Crystal record: CaNi2Cd3 (Cmcm)

The starting structure is that of CaCo2Ga3 (Cmcm), with Co replaced by Ni, and Ga replaced by Cd.

Method
VASP relaxed the atoms and the lattice in PBE, with PBE PAW potentials (Ca_pv, Ni_pv, Cd), a 520 eV cutoff, Gaussian smearing of 0.1 eV and 4×4×5 k-points along the computed cell's own vectors. The spins are collinear and spin–orbit coupling is left out, so no moment has an orbital part. An atom's moment is the part within a sphere round it, so the atoms' moments needn't add up to the cell's.

Computing times, on virtual CPUs of a shared server
Method | k-points | Work | Runs | Total CPU time
PBE (VASP) | 4×4×5 | 1 cell of 12 atoms, relaxed | 6 | 3.8 h
A total includes any relaxation, mostly from another method's geometry, and further runs for band edges, spin states, other properties or references, whose cells and meshes can differ.

The PBE formation energy is against the pure elements, each relaxed by the same method, and has no fitted corrections. In a test on known compounds, such values lay typically 0.05 eV per atom from measured enthalpies, and over 0.18 in one case of ten. It doesn't show whether the crystal is stable against other compounds.

Results
Property | Method and value
Net spin moment of the 12-atom cell | PBE gives 0.00 μB
Formation energy | PBE gives −0.123 eV/atom
Volume | PBE gives 19.65 Å³ per atom

In PBE the state given has no atom with a moment of 0.1 μB or more, and no gap or one of under 0.1 eV. Its spins started with sizes of 1.5 μB on Ni. The crystal was first relaxed from a start with parallel spins, and two other patterns of signs were then tried at that geometry. Both ended with much the same moments as the first. An order that wasn't tried may lie lower. The relaxation kept the symmetry of the atoms and their starting spins. Any distortions of under 0.02 Å were then averaged out.

Structure
The crystal is orthorhombic, Cmcm (No. 63), with a = 9.496 Å, b = 8.912 Å, c = 5.572 Å. These and the sites are of the conventional cell, and the computed one has 12 atoms.

Element | Site | Position | Spin moment in PBE (μB)
Ca | 4c | 0, 0.3830, 1/4 | 0.00
Ni | 8e | 0.2407, 0, 0 | 0.00
Cd | 4c | 0, 0.0196, 1/4 | 0.00
Cd | 8g | 0.3207, 0.2385, 1/4 | 0.00